Sr2PtSO6 (I4/m)

Sr2PtSO6 was derived from Sr2PtTeO6 (I4/m; itself made from Sr2NiTeO6 by substitution) by replacing Te by S.

How was it computed?
We optimised the atoms and lattice with plane-wave PBE in VASP, keeping the symmetry. We then ran the hybrid HSE06@PBE (GPAW) on the result. For comparison we relaxed it with the machine-learned potential MACE-MPA-0.

Computing times, on virtual CPUs of a shared server
Method | k-points | One run
PBE (VASP) | 6×6×6 | not given
MS2 (GPAW) | 6×6×6 | 22 min on 8 CPUs
HSE06@PBE (GPAW) | 3×3×3 | 6.4 min on 2 CPUs
MACE-MPA-0 | n/a | under 1 s on 1 CPU
One run is the wall time to compute the 10-atom cell from scratch, at fixed geometry with those k-points, plus any analysis of its bands, orbitals and charges, which differs between methods.

The cell's proportions changed by 23% as it relaxed. A machine-learned potential finds that this structure, once disturbed, distorts and gains at least 80 meV per atom. The HSE06@PBE k-mesh misses a band edge, which was reached by a step of 0.27 eV along the PBE bands. Spin-orbit coupling is left out of the properties listed below, though the crystal holds Pt. The formation energy's elemental references include the S8 molecule.

Where are the atoms?
{"space_group": "I4/m (No. 87)", "abc_angstrom": [5.155, 5.155, 9.22], "angles": [90, 90, 90], "sites": [["O", "4e", 0, 0, 0.3176], ["O", "8h", 0.1979, 0.3483, 0], ["Sr", "4d", 0, 0.5, 0.25], ["S", "2b", 0, 0, 0.5], ["Pt", "2a", 0, 0, 0]]}

What does the calculation predict?
Property | PBE | HSE06@PBE | MACE-MPA-0
Band gap (eV) | 1.37 | 2.96 | n/a
Formation energy (eV/atom) | −1.524 | n/a | −1.602
Volume per atom (Å³) | 12.25 | n/a | 12.73
Bulk modulus (GPa) | 126 | n/a | n/a

In PBE the gap is indirect; the valence edge is mainly O p and Pt d; the conduction edge is mainly Pt d and O p.

What is known of its stability?
At 0 K, MACE-MPA-0 finds it unstable, with imaginary vibration at the zone centre (down to 69i cm⁻¹).